Crystal record: Ge2PbCl7F (Cm)

This crystal was modelled from Ge2SnF8 (C2/m) by replacing 87.5% of the F by Cl in an ordered pattern, then replacing Sn by Pb.

Method
VASP relaxed the cell in r2SCAN+rVV10, with PBE PAW potentials (F, Cl, Ge_d, Pb_d), a 520 eV cutoff, Gaussian smearing of 0.02 eV. That geometry also served for the hybrid HSE06 (VASP).

Computing times, on virtual CPUs of a shared Intel Xeon server
Method | k-points | One run
r2SCAN+rVV10 (VASP) | 4×4×5 | not given
r2SCAN (GPAW) | 4×4×5 | 7.4 min on 6 CPUs
HLE17 (VASP) | 4×4×5 | not given
HSE06 (VASP) | 2×2×3 | not given
One run is the wall time to compute the 11-atom cell from scratch, at fixed geometry with those k-points, plus any analysis of its bands, orbitals and charges, which differs between methods. Semilocal runs correct the energies, forces and stresses of HSE06 (VASP) for a coarse k-mesh, and a single run's time leaves them out.

An atom moved by 1.4 Å as the cell relaxed, so its bonds may not be those that it was built with. The cell's proportions changed by 23% as it relaxed. A machine-learned potential finds that this structure, once disturbed, distorts and gains at least 39 meV per atom. Spin-orbit coupling is left out of the properties listed below, though the crystal holds Pb. The HSE06 k-mesh is coarse, which can put its gap about 0.05 eV off.

Structure
data_Ge2PbCl7F
_symmetry_space_group_name_H-M 'Cm'
_symmetry_Int_Tables_number 8
_cell_length_a 10.967
_cell_length_b 8.861
_cell_length_c 6.401
_cell_angle_alpha 90
_cell_angle_beta 98.54
_cell_angle_gamma 90
loop_
_atom_site_label
_atom_site_fract_x
_atom_site_fract_y
_atom_site_fract_z
F1 0.1587 0 0.6659
Cl1 0.8657 0 0.2923
Cl2 0.3266 0 0.077
Cl3 0.6266 0 0.8848
Cl4 0.1016 0.3044 0.3498
Cl5 0.388 0.2951 0.7492
Ge1 0.3363 0 0.7196
Ge2 0.67 0 0.217
Pb1 0.0368 0 0.9453

Properties
Band gap (eV): r2SCAN+rVV10 gives 2.42, HSE06 gives 3.20
Formation energy (eV/atom): r2SCAN+rVV10 gives −1.243
Volume per atom (Å³): r2SCAN+rVV10 gives 27.96
Harmonic-mean electron mass (m_e): r2SCAN+rVV10 gives 1.128, HSE06 gives 1.046

In r2SCAN+rVV10 the gap is indirect; the valence edge is mainly Cl p and Ge s; the conduction edge is mainly Cl p and Ge s.